Relaxed structures: BiInMn2O6

In BiInMn2O6, one Bi atom in 4 was replaced by As, Sn or Sb. All runs used one cell of 40 atoms, in which the atoms and the lattice relaxed.

BiInMn2O6 (R3), spin-polarized, relaxed in r2SCAN+rVV10:
{"group": "R3", "cell": {"a": 5.394, "c": 13.822}, "sites": [["Bi", "3a", 0, 0, 0.0036], ["In", "3a", 0, 0, 0.4929], ["Mn", "3a", 0, 0, 0.277], ["Mn", "3a", 0, 0, 0.781], ["O", "9b", 0.004, 0.4271, 0.0417], ["O", "9b", 0.0279, 0.6332, 0.539]]}

BiInMn2O6 (R3), spin-polarized, relaxed in HSE06:
{"group": "R3", "cell": {"a": 5.399, "c": 14.105}, "sites": [["Bi", "3a", 0, 0, 0.9998], ["In", "3a", 0, 0, 0.4877], ["Mn", "3a", 0, 0, 0.2725], ["Mn", "3a", 0, 0, 0.783], ["O", "9b", 0.021, 0.728, 0.8717], ["O", "9b", 0.0888, 0.3383, 0.3796]]}

As substituting for Bi in BiInMn2O6 (R3), 1 in 4, spin-polarized, relaxed in r2SCAN:
{"group": "R3", "cell": {"a": 10.785, "c": 13.946}, "sites": [["As", "3a", 0, 0, 0.9718], ["Bi", "9b", 0.0024, 0.5005, 0.0009], ["In", "3a", 0, 0, 0.492], ["In", "9b", 0.1674, 0.8285, 0.8244], ["Mn", "3a", 0, 0, 0.2761], ["Mn", "3a", 0, 0, 0.7779], ["Mn", "9b", 0.0015, 0.501, 0.7798], ["Mn", "9b", 0.1661, 0.8309, 0.6131], ["O", "9b", 0.0307, 0.6792, 0.2042], ["O", "9b", 0.0319, 0.1833, 0.2076], ["O", "9b", 0.0436, 0.3732, 0.7114], ["O", "9b", 0.048, 0.8802, 0.7114], ["O", "9b", 0.1221, 0.6681, 0.7075], ["O", "9b", 0.1413, 0.0092, 0.8809], ["O", "9b", 0.1492, 0.4704, 0.2069], ["O", "9b", 0.1651, 0.1181, 0.3749]]}

As substituting for Bi in BiInMn2O6 (R3), 1 in 4, spin-polarized, relaxed in PBEsol:
{"group": "R3", "cell": {"a": 10.741, "c": 13.775}, "sites": [["As", "3a", 0, 0, 0.9768], ["Bi", "9b", 0.0019, 0.5004, 0.0029], ["In", "3a", 0, 0, 0.495], ["In", "9b", 0.1672, 0.8292, 0.8276], ["Mn", "3a", 0, 0, 0.2783], ["Mn", "3a", 0, 0, 0.7775], ["Mn", "9b", 0.0026, 0.5012, 0.7788], ["Mn", "9b", 0.1667, 0.831, 0.6145], ["O", "9b", 0.0305, 0.6754, 0.2044], ["O", "9b", 0.0322, 0.1794, 0.2079], ["O", "9b", 0.0462, 0.3734, 0.7093], ["O", "9b", 0.0494, 0.8785, 0.7087], ["O", "9b", 0.1273, 0.6703, 0.7049], ["O", "9b", 0.1449, 0.47, 0.2072], ["O", "9b", 0.1454, 0.0128, 0.8806], ["O", "9b", 0.1638, 0.1164, 0.373]]}

As substituting for Bi in BiInMn2O6 (R3), 1 in 4, spin-polarized, relaxed in r2SCAN+rVV10:
{"group": "R3", "cell": {"a": 10.761, "c": 13.824}, "sites": [["As", "3a", 0, 0, 0.9744], ["Bi", "9b", 0.0022, 0.5006, 0.0025], ["In", "3a", 0, 0, 0.4929], ["In", "9b", 0.1674, 0.8289, 0.8257], ["Mn", "3a", 0, 0, 0.2758], ["Mn", "3a", 0, 0, 0.7781], ["Mn", "9b", 0.0017, 0.501, 0.7795], ["Mn", "9b", 0.1664, 0.8312, 0.6129], ["O", "9b", 0.0308, 0.6785, 0.204], ["O", "9b", 0.0323, 0.1832, 0.2077], ["O", "9b", 0.044, 0.3733, 0.7107], ["O", "9b", 0.0487, 0.8802, 0.7105], ["O", "9b", 0.1236, 0.6684, 0.7067], ["O", "9b", 0.1418, 0.0096, 0.881], ["O", "9b", 0.1485, 0.4701, 0.2065], ["O", "9b", 0.1651, 0.118, 0.374]]}

As substituting for Bi in BiInMn2O6 (R3), 1 in 4, spin-polarized, relaxed in r2SCANh:
{"group": "R3", "cell": {"a": 10.77, "c": 13.986}, "sites": [["As", "3a", 0, 0, 0.9707], ["Bi", "9b", 0.0027, 0.5007, 0.0001], ["In", "3a", 0, 0, 0.4895], ["In", "9b", 0.1676, 0.8286, 0.822], ["Mn", "3a", 0, 0, 0.2721], ["Mn", "3a", 0, 0, 0.7792], ["Mn", "9b", 0.0008, 0.5009, 0.7807], ["Mn", "9b", 0.1662, 0.8312, 0.6101], ["O", "9b", 0.0019, 0.7892, 0.0432], ["O", "9b", 0.031, 0.6831, 0.2036], ["O", "9b", 0.0323, 0.1877, 0.2072], ["O", "9b", 0.0406, 0.3733, 0.7135], ["O", "9b", 0.0463, 0.8815, 0.7142], ["O", "9b", 0.1382, 0.0064, 0.8807], ["O", "9b", 0.1534, 0.4702, 0.2063], ["O", "9b", 0.1677, 0.1205, 0.3768]]}

As substituting for Bi in BiInMn2O6 (R3), 1 in 4, spin-polarized, relaxed in HSE06:
{"group": "R3", "cell": {"a": 10.781, "c": 14.112}, "sites": [["As", "3a", 0, 0, 0.9692], ["Bi", "9b", 0.0028, 0.5005, 0.9983], ["In", "3a", 0, 0, 0.4881], ["In", "9b", 0.1676, 0.8284, 0.8201], ["Mn", "3a", 0, 0, 0.2704], ["Mn", "3a", 0, 0, 0.7799], ["Mn", "9b", 0.0005, 0.5009, 0.7813], ["Mn", "9b", 0.1661, 0.831, 0.6085], ["O", "9b", 0.0008, 0.295, 0.0484], ["O", "9b", 0.0038, 0.7911, 0.0447], ["O", "9b", 0.0307, 0.6849, 0.2034], ["O", "9b", 0.0317, 0.1889, 0.207], ["O", "9b", 0.0443, 0.8808, 0.7159], ["O", "9b", 0.1371, 0.0053, 0.8805], ["O", "9b", 0.1555, 0.4704, 0.2064], ["O", "9b", 0.1687, 0.1222, 0.3785]]}

Sn substituting for Bi in BiInMn2O6 (R3), 1 in 4, spin-polarized, relaxed in r2SCAN:
{"group": "R3", "cell": {"a": 10.797, "c": 13.991}, "sites": [["Bi", "9b", 0.0039, 0.4997, 0.0029], ["In", "3a", 0, 0, 0.4948], ["In", "9b", 0.1646, 0.3375, 0.8252], ["Mn", "3a", 0, 0, 0.2812], ["Mn", "3a", 0, 0, 0.7693], ["Mn", "9b", 0.0045, 0.5038, 0.7818], ["Mn", "9b", 0.1672, 0.3376, 0.6121], ["O", "9b", 0.0029, 0.295, 0.0464], ["O", "9b", 0.0245, 0.6806, 0.2019], ["O", "9b", 0.0301, 0.179, 0.2117], ["O", "9b", 0.0562, 0.8665, 0.7044], ["O", "9b", 0.1445, 0.4737, 0.2101], ["O", "9b", 0.1571, 0.0174, 0.876], ["O", "9b", 0.1621, 0.6773, 0.7035], ["O", "9b", 0.1627, 0.1216, 0.3776], ["Sn", "3a", 0, 0, 0.9805]]}

Sn substituting for Bi in BiInMn2O6 (R3), 1 in 4, spin-polarized, relaxed in PBEsol:
{"group": "R3", "cell": {"a": 10.756, "c": 13.842}, "sites": [["Bi", "9b", 0.0024, 0.4993, 0.0041], ["In", "3a", 0, 0, 0.4948], ["In", "9b", 0.166, 0.3368, 0.8273], ["Mn", "3a", 0, 0, 0.2808], ["Mn", "3a", 0, 0, 0.7737], ["Mn", "9b", 0.0034, 0.5015, 0.7812], ["Mn", "9b", 0.167, 0.3363, 0.6121], ["O", "9b", 0.0257, 0.6766, 0.2037], ["O", "9b", 0.0309, 0.1782, 0.2109], ["O", "9b", 0.0436, 0.3751, 0.7097], ["O", "9b", 0.0536, 0.8714, 0.7049], ["O", "9b", 0.1445, 0.4698, 0.2068], ["O", "9b", 0.1551, 0.0181, 0.8754], ["O", "9b", 0.1559, 0.6726, 0.7064], ["O", "9b", 0.1638, 0.1205, 0.375], ["Sn", "3a", 0, 0, 0.9855]]}

Sn substituting for Bi in BiInMn2O6 (R3), 1 in 4, spin-polarized, relaxed in r2SCAN+rVV10:
{"group": "R3", "cell": {"a": 10.772, "c": 13.885}, "sites": [["Bi", "9b", 0.0037, 0.4995, 0.0043], ["In", "3a", 0, 0, 0.4953], ["In", "9b", 0.1646, 0.3375, 0.8261], ["Mn", "3a", 0, 0, 0.2809], ["Mn", "3a", 0, 0, 0.7698], ["Mn", "9b", 0.0044, 0.5039, 0.7816], ["Mn", "9b", 0.1672, 0.3375, 0.6118], ["O", "9b", 0.0025, 0.2938, 0.0452], ["O", "9b", 0.0243, 0.6794, 0.2023], ["O", "9b", 0.0306, 0.1793, 0.2118], ["O", "9b", 0.0563, 0.8677, 0.7041], ["O", "9b", 0.1445, 0.4726, 0.209], ["O", "9b", 0.1566, 0.0176, 0.8756], ["O", "9b", 0.1612, 0.6764, 0.7045], ["O", "9b", 0.1627, 0.1216, 0.3768], ["Sn", "3a", 0, 0, 0.9818]]}

Sb substituting for Bi in BiInMn2O6 (R3), 1 in 4, spin-polarized, relaxed in r2SCAN:
{"group": "R3", "cell": {"a": 10.831, "c": 14.199}, "sites": [["Bi", "9b", 0.0107, 0.5028, 0.0024], ["In", "3a", 0, 0, 0.4933], ["In", "9b", 0.1639, 0.3364, 0.8243], ["Mn", "3a", 0, 0, 0.2766], ["Mn", "3a", 0, 0, 0.7567], ["Mn", "9b", 0.0045, 0.5017, 0.7841], ["Mn", "9b", 0.1683, 0.3373, 0.6129], ["O", "9b", 0.0016, 0.2987, 0.0507], ["O", "9b", 0.0046, 0.1903, 0.5489], ["O", "9b", 0.0238, 0.6854, 0.2014], ["O", "9b", 0.0291, 0.1834, 0.2099], ["O", "9b", 0.0525, 0.8546, 0.7064], ["O", "9b", 0.1545, 0.0161, 0.8769], ["O", "9b", 0.1665, 0.1216, 0.382], ["O", "9b", 0.1723, 0.1598, 0.03], ["Sb", "3a", 0, 0, 0.9703]]}

Sb substituting for Bi in BiInMn2O6 (R3), 1 in 4, spin-polarized, relaxed in PBEsol:
{"group": "R3", "cell": {"a": 10.791, "c": 14.014}, "sites": [["Bi", "9b", 0.0076, 0.5016, 0.0032], ["In", "3a", 0, 0, 0.4946], ["In", "9b", 0.1656, 0.3371, 0.8261], ["Mn", "3a", 0, 0, 0.2792], ["Mn", "3a", 0, 0, 0.7639], ["Mn", "9b", 0.0036, 0.5008, 0.7829], ["Mn", "9b", 0.1675, 0.336, 0.6126], ["O", "9b", 0.0254, 0.6814, 0.2019], ["O", "9b", 0.0304, 0.1799, 0.2098], ["O", "9b", 0.039, 0.3716, 0.7144], ["O", "9b", 0.052, 0.8614, 0.7059], ["O", "9b", 0.1429, 0.475, 0.2119], ["O", "9b", 0.1542, 0.0169, 0.8771], ["O", "9b", 0.1657, 0.1197, 0.3785], ["O", "9b", 0.1659, 0.675, 0.7002], ["Sb", "3a", 0, 0, 0.976]]}

Sb substituting for Bi in BiInMn2O6 (R3), 1 in 4, spin-polarized, relaxed in r2SCAN+rVV10:
{"group": "R3", "cell": {"a": 10.811, "c": 14.067}, "sites": [["Bi", "9b", 0.0103, 0.5025, 0.004], ["In", "3a", 0, 0, 0.4938], ["In", "9b", 0.164, 0.3367, 0.8253], ["Mn", "3a", 0, 0, 0.2765], ["Mn", "3a", 0, 0, 0.7569], ["Mn", "9b", 0.0045, 0.5021, 0.7838], ["Mn", "9b", 0.1683, 0.3373, 0.6125], ["O", "9b", 0.0015, 0.2973, 0.0494], ["O", "9b", 0.0038, 0.1905, 0.5478], ["O", "9b", 0.0237, 0.6843, 0.2018], ["O", "9b", 0.0299, 0.1836, 0.2103], ["O", "9b", 0.053, 0.8556, 0.7062], ["O", "9b", 0.1543, 0.0164, 0.8765], ["O", "9b", 0.1663, 0.1213, 0.3809], ["O", "9b", 0.1724, 0.1606, 0.0311], ["Sb", "3a", 0, 0, 0.9713]]}

Sb substituting for Bi in BiInMn2O6 (R3), 1 in 4, spin-polarized, relaxed in r2SCANh:
{"group": "R3", "cell": {"a": 10.81, "c": 14.21}, "sites": [["Bi", "9b", 0.0123, 0.5034, 0.0024], ["In", "3a", 0, 0, 0.4929], ["In", "9b", 0.1629, 0.3354, 0.8239], ["Mn", "3a", 0, 0, 0.2745], ["Mn", "3a", 0, 0, 0.7526], ["Mn", "9b", 0.0051, 0.5022, 0.7845], ["Mn", "9b", 0.1688, 0.3379, 0.613], ["O", "9b", 0.0025, 0.3001, 0.0518], ["O", "9b", 0.0069, 0.1897, 0.5509], ["O", "9b", 0.0234, 0.6876, 0.2015], ["O", "9b", 0.0286, 0.1854, 0.2098], ["O", "9b", 0.0526, 0.8514, 0.7065], ["O", "9b", 0.1553, 0.0166, 0.8766], ["O", "9b", 0.1672, 0.1224, 0.3837], ["O", "9b", 0.1714, 0.1576, 0.0283], ["Sb", "3a", 0, 0, 0.9681]]}

Sb substituting for Bi in BiInMn2O6 (R3), 1 in 4, spin-polarized, relaxed in HSE06:
{"group": "R3", "cell": {"a": 10.814, "c": 14.347}, "sites": [["Bi", "9b", 0.0135, 0.5041, 0.0006], ["In", "3a", 0, 0, 0.4925], ["In", "9b", 0.1625, 0.334, 0.8234], ["Mn", "3a", 0, 0, 0.2736], ["Mn", "3a", 0, 0, 0.7501], ["Mn", "9b", 0.0054, 0.5013, 0.785], ["Mn", "9b", 0.169, 0.3381, 0.6137], ["O", "9b", 0.0019, 0.3018, 0.0536], ["O", "9b", 0.0078, 0.189, 0.5534], ["O", "9b", 0.0239, 0.6899, 0.2011], ["O", "9b", 0.0272, 0.1853, 0.2089], ["O", "9b", 0.051, 0.8483, 0.7067], ["O", "9b", 0.1564, 0.0172, 0.8768], ["O", "9b", 0.1681, 0.1226, 0.3854], ["O", "9b", 0.1713, 0.157, 0.0262], ["Sb", "3a", 0, 0, 0.9663]]}
